Relaxed structures: TiRhSi

Films of TiRhSi with (100) faces were cut to different thicknesses. Each has the bulk's composition, and bare surfaces. The in-plane lattice was held at the bulk's, and all atoms relaxed.

The (100) surface of TiRhSi (Pnma), 6.2 Å film, relaxed in r2SCAN:
12
Lattice="3.8049 0 0 0 7.2217 0 0 0 18.9079" pbc="T T F"
Ti 0.951 4.846 6.739
Si 2.854 6.292 7.33
Rh 0.951 0.338 7.77
Si 0.951 2.664 8.06
Rh 2.854 4.036 8.457
Ti 2.854 1.313 9.328
Ti 0.951 5.909 9.579
Rh 0.951 3.186 10.451
Si 2.854 4.557 10.847
Rh 2.854 6.884 11.138
Si 0.951 0.93 11.578
Ti 2.854 2.375 12.169

The (100) surface of TiRhSi (Pnma), 6.2 Å film, relaxed in PBEsol:
12
Lattice="3.7958 0 0 0 7.1913 0 0 0 18.9079" pbc="T T F"
Ti 0.949 4.854 6.761
Si 2.847 6.268 7.398
Rh 0.949 0.352 7.787
Si 0.949 2.672 8.045
Rh 2.847 4.022 8.471
Ti 2.847 1.316 9.316
Ti 0.949 5.875 9.592
Rh 0.949 3.169 10.437
Si 2.847 4.52 10.863
Rh 2.847 6.84 11.121
Si 0.949 0.923 11.509
Ti 2.847 2.338 12.147

The (100) surface of TiRhSi (Pnma), 9.3 Å film, relaxed in r2SCAN:
18
Lattice="3.8049 0 0 0 7.2217 0 0 0 22.011" pbc="T T F"
Ti 0.951 4.916 6.881
Rh 0.951 0.373 7.293
Si 2.854 6.44 7.808
Si 0.951 2.59 8.007
Rh 2.854 4.078 8.365
Ti 2.854 1.315 9.337
Ti 0.951 5.994 9.626
Rh 0.951 3.176 10.347
Si 2.854 4.52 10.846
Si 0.951 0.909 11.165
Rh 2.854 6.786 11.664
Ti 2.854 2.384 12.385
Ti 0.951 4.926 12.674
Rh 0.951 0.467 13.646
Si 2.854 6.201 14.004
Si 0.951 2.829 14.203
Rh 2.854 3.984 14.718
Ti 2.854 1.305 15.13

The (100) surface of TiRhSi (Pnma), 9.3 Å film, relaxed in PBEsol:
18
Lattice="3.7958 0 0 0 7.1913 0 0 0 22.011" pbc="T T F"
Ti 0.949 4.9 6.915
Rh 0.949 0.365 7.32
Si 2.847 6.408 7.846
Si 0.949 2.578 8.022
Rh 2.847 4.058 8.39
Ti 2.847 1.314 9.349
Ti 0.949 5.965 9.642
Rh 0.949 3.168 10.353
Si 2.847 4.506 10.852
Si 0.949 0.91 11.159
Rh 2.847 6.764 11.658
Ti 2.847 2.37 12.369
Ti 0.949 4.909 12.662
Rh 0.949 0.462 13.621
Si 2.847 6.173 13.989
Si 0.949 2.812 14.165
Rh 2.847 3.961 14.691
Ti 2.847 1.304 15.096

The (100) surface of TiRhSi (Pnma), 12.4 Å film, relaxed in r2SCAN:
24
Lattice="3.8049 0 0 0 7.2217 0 0 0 25.1142" pbc="T T F"
Ti 0.951 4.889 6.865
Rh 0.951 0.35 7.281
Si 2.854 6.411 7.794
Si 0.951 2.57 7.998
Rh 2.854 4.047 8.355
Ti 2.854 1.29 9.313
Ti 0.951 5.952 9.613
Rh 0.951 3.166 10.343
Si 2.854 4.468 10.856
Si 0.951 0.913 11.141
Rh 2.854 6.75 11.608
Ti 2.854 2.32 12.417
Ti 0.951 4.901 12.697
Rh 0.951 0.472 13.507
Si 2.854 6.309 13.973
Si 0.951 2.754 14.258
Rh 2.854 4.056 14.772
Ti 2.854 1.27 15.501
Ti 0.951 5.931 15.802
Rh 0.951 3.175 16.759
Si 2.854 4.652 17.116
Si 0.951 0.811 17.32
Rh 2.854 6.872 17.833
Ti 2.854 2.332 18.249

The (100) surface of TiRhSi (Pnma), 12.4 Å film, relaxed in PBEsol:
24
Lattice="3.7958 0 0 0 7.1913 0 0 0 25.1142" pbc="T T F"
Ti 0.949 4.875 6.913
Rh 0.949 0.342 7.319
Si 2.847 6.381 7.846
Si 0.949 2.558 8.024
Rh 2.847 4.029 8.392
Ti 2.847 1.292 9.337
Ti 0.949 5.925 9.643
Rh 0.949 3.159 10.359
Si 2.847 4.454 10.876
Si 0.949 0.914 11.146
Rh 2.847 6.733 11.615
Ti 2.847 2.307 12.419
Ti 0.949 4.884 12.695
Rh 0.949 0.459 13.5
Si 2.847 6.277 13.968
Si 0.949 2.737 14.238
Rh 2.847 4.032 14.755
Ti 2.847 1.267 15.471
Ti 0.949 5.9 15.777
Rh 0.949 3.162 16.722
Si 2.847 4.634 17.09
Si 0.949 0.811 17.268
Rh 2.847 6.849 17.795
Ti 2.847 2.316 18.201
